Relaxed structures: MoO3

In MoO3, every O atom was replaced by S or Se. Each began in the structure of MoO3, and the atoms and the lattice relaxed within its symmetry.

MoO3 (Cmcm), unstable to distortion according to a learned potential, relaxed in LDA (CP2K):
{"group": "Cmcm", "cell": {"a": 3.736, "b": 13.608, "c": 3.723}, "sites": [["Mo", "4c", 0, 0.1067, 0.25], ["O", "4c", 0, 0.069, 0.75], ["O", "4c", 0, 0.2302, 0.25], ["O", "4c", 0, 0.415, 0.75]]}

MoS3 (Cmcm), relaxed in rVV10 (our DFT code):
{"group": "Cmcm", "cell": {"a": 4.321, "b": 17.891, "c": 4.658}, "sites": [["Mo", "4c", 0, 0.1096, 0.25], ["S", "4c", 0, 0.0863, 0.75], ["S", "4c", 0, 0.2286, 0.25], ["S", "4c", 0, 0.4476, 0.75]]}

MoSe3 (Cmcm), relaxed in rVV10 (our DFT code):
{"group": "Cmcm", "cell": {"a": 4.867, "b": 16.893, "c": 4.95}, "sites": [["Mo", "4c", 0, 0.1007, 0.25], ["Se", "4c", 0, 0.0735, 0.75], ["Se", "4c", 0, 0.2358, 0.25], ["Se", "4c", 0, 0.4544, 0.75]]}

MoSe3 (Cmcm), relaxed in LDA (CP2K):
{"group": "Cmcm", "cell": {"a": 4.753, "b": 16.204, "c": 4.831}, "sites": [["Mo", "4c", 0, 0.0982, 0.25], ["Se", "4c", 0, 0.0722, 0.75], ["Se", "4c", 0, 0.2377, 0.25], ["Se", "4c", 0, 0.4583, 0.75]]}
